Relaxed structures: PbSeO3

Biaxial strain was applied to a sheet of PbSeO3 in its plane. Positive strain is tensile. Only the atoms relaxed in the strained cells.

A sheet of PbSeO3, unstable to distortion according to a learned potential, relaxed in PBEsol:
10
Lattice="6.739 0 0 0 5.8866 0 0 0 16.4589" pbc="T T F"
O 6.667 1.472 6.925
Pb 4.207 1.472 7.056
O 2.076 0.19 7.865
O 2.076 2.753 7.865
Se 0.958 1.472 8.247
Se 5.781 4.415 8.212
O 4.663 3.134 8.594
O 4.663 5.696 8.594
Pb 2.532 4.415 9.403
O 0.072 4.415 9.534

A sheet of PbSeO3, -1.5% biaxial strain in its plane, relaxed in PBEsol:
10
Lattice="6.6388 0 0 0 5.7981 0 0 0 16.4589" pbc="T T F"
O 6.57 1.45 6.865
Pb 4.118 1.45 7.008
O 2.031 0.167 7.88
O 2.031 2.732 7.88
Se 0.905 1.45 8.23
Se 5.734 4.349 8.229
O 4.608 3.066 8.579
O 4.608 5.631 8.579
Pb 2.521 4.349 9.451
O 0.069 4.349 9.594

A sheet of PbSeO3, +1.5% biaxial strain in its plane, relaxed in PBEsol:
10
Lattice="6.841 0 0 0 5.9747 0 0 0 16.4589" pbc="T T F"
O 6.769 1.494 6.982
Pb 4.3 1.494 7.107
O 2.122 0.213 7.848
O 2.122 2.774 7.848
Se 5.83 4.481 8.198
Se 1.011 1.494 8.261
O 4.719 3.201 8.611
O 4.719 5.761 8.611
Pb 2.541 4.481 9.352
O 0.072 4.481 9.477

A sheet of PbSeO3, +3% biaxial strain in its plane, relaxed in PBEsol:
10
Lattice="6.9421 0 0 0 6.063 0 0 0 16.4589" pbc="T T F"
O 6.872 1.516 7.032
Pb 4.397 1.516 7.159
O 2.165 0.236 7.83
O 2.165 2.796 7.83
Se 5.881 4.547 8.189
Se 1.061 1.516 8.27
O 4.777 3.267 8.629
O 4.777 5.827 8.629
Pb 2.545 4.547 9.3
O 0.07 4.547 9.427
